Orthorhombic CrFePt2Ni4 from first principles

CrFePt2Ni4 was modelled from MnFePt2Ni4 (Pmmm; itself made from Ni3Fe by substitution) by replacing Mn by Cr.

How was it computed?
Structure relaxed by LDA in the program VASP. Relaxed separately: the machine-learned potential PET-OMat-S.

Computing times, on virtual CPUs of a shared server
Method | k-points | One run
LDA (VASP) | 10×11×5 | 3.3 min on 6 CPUs
PET-OMat-S | n/a | under 1 s on 1 CPU
One run is the wall time to compute the 8-atom cell from scratch, at fixed geometry with those k-points, plus any analysis of its bands, orbitals and charges, which differs between methods.

The density of states is a broadened average over interpolated bands, and can be 20% or more from the value at the Fermi level itself. Bulk CrFePt2Ni4 was computed with parallel spins. At its relaxed geometry under LDA, one antiparallel start ends within 15 meV per magnetic atom, so the true order is left open.

Where are the atoms?
The crystal is orthorhombic (Pmmm). Its primitive cell in JSON:
{"lattice_angstrom": [[3.6018, 0.0, 0.0], [0.0, 3.5742, 0.0], [0.0, 0.0, 7.2054]], "species": ["Cr", "Fe", "Ni", "Ni", "Ni", "Ni", "Pt", "Pt"], "fractional": [[0.0, 0.0, 0.5], [0.0, 0.0, 0.0], [0.0, 0.5, 0.7471], [0.5, 0.5, 0.0], [0.0, 0.5, 0.2529], [0.5, 0.5, 0.5], [0.5, 0.0, 0.7493], [0.5, 0.0, 0.2507]]}

What does the calculation predict?
Property | Method and value
Formation energy (eV/atom) | LDA gives −0.096, PET-OMat-S gives −0.150
Spin moment per atom (μB) | LDA gives 0.75
Volume per atom (Å³) | LDA gives 11.59, PET-OMat-S gives 12.44
Bulk modulus (GPa) | PET-OMat-S gives 160
Density of states at E_F (states/eV per atom) | LDA gives 1.18

It has no band gap in LDA, and the states at the Fermi level are mainly Ni d and Cr d.

What is known of its stability?
At 0 K, PET-OMat-S finds no imaginary vibration in a supercell of 32 atoms.